Relaxed structures: Sr2GeO4

Hydrostatic pressure was applied to Sr2GeO4. The atoms and the lattice relaxed at each pressure.

Sr2GeO4 (P21/m), relaxed in vdW-DF3-opt1 (Quantum ESPRESSO):
{"group": "P2_1/m", "cell": {"a": 5.71, "b": 5.783, "c": 6.93, "beta": 109.45}, "sites": [["Ge", "2e", 0.249, 0.75, 0.7973], ["O", "2e", 0.4171, 0.75, 0.0641], ["O", "2e", 0.4485, 0.75, 0.6495], ["O", "4f", 0.0378, 0.5138, 0.74], ["Sr", "2e", 0.1864, 0.25, 0.0335], ["Sr", "2e", 0.2898, 0.25, 0.5703]]}

Sr2GeO4 (P21/m), relaxed in r2SCAN+D3(BJ)-ATM (our DFT code):
{"group": "P2_1/m", "cell": {"a": 5.708, "b": 5.816, "c": 6.942, "beta": 109.44}, "sites": [["Ge", "2e", 0.2494, 0.75, 0.7974], ["O", "2e", 0.415, 0.75, 0.0616], ["O", "2e", 0.4488, 0.75, 0.6523], ["O", "4f", 0.0412, 0.5162, 0.7404], ["Sr", "2e", 0.1846, 0.25, 0.0317], ["Sr", "2e", 0.291, 0.25, 0.5706]]}

Sr2GeO4 (P21/m), relaxed in WC (SIESTA):
{"group": "P2_1/m", "cell": {"a": 5.737, "b": 5.745, "c": 6.943, "beta": 109.36}, "sites": [["Ge", "2e", 0.2499, 0.75, 0.7984], ["O", "2e", 0.4194, 0.75, 0.0662], ["O", "2e", 0.4482, 0.75, 0.6478], ["O", "4f", 0.0357, 0.5121, 0.74], ["Sr", "2e", 0.1884, 0.25, 0.036], ["Sr", "2e", 0.2867, 0.25, 0.5694]]}

Sr2GeO4 (P21/m), at 2 GPa, relaxed in r2SCAN (our DFT code):
{"group": "P2_1/m", "cell": {"a": 5.671, "b": 5.756, "c": 6.934, "beta": 109.64}, "sites": [["Ge", "2e", 0.2458, 0.75, 0.7955], ["O", "2e", 0.4112, 0.75, 0.0608], ["O", "2e", 0.4466, 0.75, 0.6512], ["O", "4f", 0.0367, 0.514, 0.7382], ["Sr", "2e", 0.1854, 0.25, 0.032], ["Sr", "2e", 0.2938, 0.25, 0.5714]]}

Sr2GeO4 (P21/m), at 2 GPa, relaxed in PBEsol (our DFT code):
{"group": "P2_1/m", "cell": {"a": 5.662, "b": 5.724, "c": 6.881, "beta": 109.54}, "sites": [["Ge", "2e", 0.2481, 0.75, 0.7969], ["O", "2e", 0.4169, 0.75, 0.0646], ["O", "2e", 0.4481, 0.75, 0.6489], ["O", "4f", 0.0361, 0.5126, 0.7392], ["Sr", "2e", 0.1866, 0.25, 0.0337], ["Sr", "2e", 0.2907, 0.25, 0.5705]]}

Sr2GeO4 (P21/m), at 2 GPa, relaxed in vdW-DF3-opt1 (Quantum ESPRESSO):
{"group": "P2_1/m", "cell": {"a": 5.648, "b": 5.683, "c": 6.918, "beta": 109.74}, "sites": [["Ge", "2e", 0.2428, 0.75, 0.7942], ["O", "2e", 0.4103, 0.75, 0.0628], ["O", "2e", 0.4446, 0.75, 0.6477], ["O", "4f", 0.0302, 0.5101, 0.7365], ["Sr", "2e", 0.1882, 0.25, 0.0342], ["Sr", "2e", 0.2947, 0.25, 0.5717]]}

Sr2GeO4 (P21/m), at 2 GPa, relaxed in r2SCAN+D3(BJ)-ATM (our DFT code):
{"group": "P2_1/m", "cell": {"a": 5.646, "b": 5.72, "c": 6.93, "beta": 109.76}, "sites": [["Ge", "2e", 0.2435, 0.75, 0.7942], ["O", "2e", 0.4085, 0.75, 0.0602], ["O", "2e", 0.4455, 0.75, 0.6507], ["O", "4f", 0.0338, 0.5127, 0.7368], ["Sr", "2e", 0.1857, 0.25, 0.0321], ["Sr", "2e", 0.2958, 0.25, 0.5719]]}

Sr2GeO4 (P21/m), at 2 GPa, relaxed in WC (SIESTA):
{"group": "P2_1/m", "cell": {"a": 5.681, "b": 5.648, "c": 6.927, "beta": 109.62}, "sites": [["Ge", "2e", 0.2442, 0.75, 0.7954], ["O", "2e", 0.4129, 0.75, 0.065], ["O", "2e", 0.4442, 0.75, 0.6457], ["O", "4f", 0.0289, 0.5084, 0.7368], ["Sr", "2e", 0.1906, 0.25, 0.037], ["Sr", "2e", 0.2909, 0.25, 0.5705]]}

Sr2GeO4 (P21/m), at 4 GPa, relaxed in r2SCAN (our DFT code):
{"group": "P2_1/m", "cell": {"a": 5.608, "b": 5.673, "c": 6.927, "beta": 109.96}, "sites": [["Ge", "2e", 0.2402, 0.75, 0.7923], ["O", "2e", 0.4048, 0.75, 0.0592], ["O", "2e", 0.4441, 0.75, 0.6501], ["O", "4f", 0.0297, 0.5109, 0.7346], ["Sr", "2e", 0.186, 0.25, 0.0318], ["Sr", "2e", 0.299, 0.25, 0.5729]]}

Sr2GeO4 (P21/m), at 4 GPa, relaxed in PBEsol (our DFT code):
{"group": "P2_1/m", "cell": {"a": 5.605, "b": 5.633, "c": 6.87, "beta": 109.83}, "sites": [["Ge", "2e", 0.2425, 0.75, 0.7939], ["O", "2e", 0.4107, 0.75, 0.0633], ["O", "2e", 0.4447, 0.75, 0.6472], ["O", "4f", 0.0292, 0.5092, 0.7359], ["Sr", "2e", 0.1881, 0.25, 0.0343], ["Sr", "2e", 0.2952, 0.25, 0.5717]]}

Sr2GeO4 (P21/m), at 4 GPa, relaxed in vdW-DF3-opt1 (Quantum ESPRESSO):
{"group": "P2_1/m", "cell": {"a": 5.581, "b": 5.604, "c": 6.913, "beta": 110.07}, "sites": [["Ge", "2e", 0.2367, 0.75, 0.7908], ["O", "2e", 0.4034, 0.75, 0.0609], ["O", "2e", 0.4423, 0.75, 0.6468], ["O", "4f", 0.0228, 0.5069, 0.7327], ["Sr", "2e", 0.1887, 0.25, 0.0337], ["Sr", "2e", 0.3005, 0.25, 0.5735]]}

Sr2GeO4 (P21/m), at 4 GPa, relaxed in r2SCAN+D3(BJ)-ATM (our DFT code):
{"group": "P2_1/m", "cell": {"a": 5.581, "b": 5.642, "c": 6.925, "beta": 110.09}, "sites": [["Ge", "2e", 0.2379, 0.75, 0.7909], ["O", "2e", 0.4021, 0.75, 0.0584], ["O", "2e", 0.4434, 0.75, 0.6498], ["O", "4f", 0.0267, 0.5096, 0.7331], ["Sr", "2e", 0.1859, 0.25, 0.0315], ["Sr", "2e", 0.3014, 0.25, 0.5737]]}

Sr2GeO4 (P21/m), at 4 GPa, relaxed in WC (SIESTA):
{"group": "P2_1/m", "cell": {"a": 5.624, "b": 5.567, "c": 6.916, "beta": 109.87}, "sites": [["Ge", "2e", 0.239, 0.75, 0.7925], ["O", "2e", 0.4068, 0.75, 0.0637], ["O", "2e", 0.4415, 0.75, 0.6444], ["O", "4f", 0.0226, 0.5053, 0.7337], ["Sr", "2e", 0.1916, 0.25, 0.0373], ["Sr", "2e", 0.2954, 0.25, 0.5718]]}

Sr2GeO4 (P21/m), at 6 GPa, relaxed in r2SCAN (our DFT code):
{"group": "P2_1/m", "cell": {"a": 5.541, "b": 5.604, "c": 6.928, "beta": 110.3}, "sites": [["Ge", "2e", 0.2346, 0.75, 0.7888], ["O", "2e", 0.398, 0.75, 0.0571], ["O", "2e", 0.4428, 0.75, 0.6498], ["O", "4f", 0.0226, 0.508, 0.7307], ["Sr", "2e", 0.1855, 0.25, 0.0306], ["Sr", "2e", 0.3052, 0.25, 0.5752]]}

Sr2GeO4 (P21/m), at 6 GPa, relaxed in PBEsol (our DFT code):
{"group": "P2_1/m", "cell": {"a": 5.541, "b": 5.56, "c": 6.868, "beta": 110.14}, "sites": [["Ge", "2e", 0.237, 0.75, 0.7906], ["O", "2e", 0.4041, 0.75, 0.0614], ["O", "2e", 0.4429, 0.75, 0.6465], ["O", "4f", 0.0222, 0.5062, 0.7322], ["Sr", "2e", 0.1882, 0.25, 0.0336], ["Sr", "2e", 0.3007, 0.25, 0.5736]]}

Sr2GeO4 (P21/m), at 6 GPa, relaxed in vdW-DF3-opt1 (Quantum ESPRESSO):
{"group": "P2_1/m", "cell": {"a": 5.511, "b": 5.543, "c": 6.915, "beta": 110.42}, "sites": [["Ge", "2e", 0.2313, 0.75, 0.7872], ["O", "2e", 0.3968, 0.75, 0.0587], ["O", "2e", 0.4417, 0.75, 0.6469], ["O", "4f", 0.0159, 0.5042, 0.7288], ["Sr", "2e", 0.1877, 0.25, 0.0321], ["Sr", "2e", 0.3069, 0.25, 0.576]]}

Sr2GeO4 (P21/m), at 6 GPa, relaxed in r2SCAN+D3(BJ)-ATM (our DFT code):
{"group": "P2_1/m", "cell": {"a": 5.506, "b": 5.578, "c": 6.933, "beta": 110.48}, "sites": [["Ge", "2e", 0.2318, 0.75, 0.7869], ["O", "2e", 0.3947, 0.75, 0.0558], ["O", "2e", 0.4427, 0.75, 0.6501], ["O", "4f", 0.0192, 0.5067, 0.7287], ["Sr", "2e", 0.1848, 0.25, 0.0296], ["Sr", "2e", 0.3088, 0.25, 0.5765]]}

Sr2GeO4 (P21/m), at 6 GPa, relaxed in WC (SIESTA):
{"group": "P2_1/m", "cell": {"a": 5.564, "b": 5.504, "c": 6.911, "beta": 110.13}, "sites": [["Ge", "2e", 0.234, 0.75, 0.7894], ["O", "2e", 0.4008, 0.75, 0.0619], ["O", "2e", 0.44, 0.75, 0.6438], ["O", "4f", 0.0165, 0.5025, 0.7304], ["Sr", "2e", 0.1918, 0.25, 0.0367], ["Sr", "2e", 0.3004, 0.25, 0.5737]]}
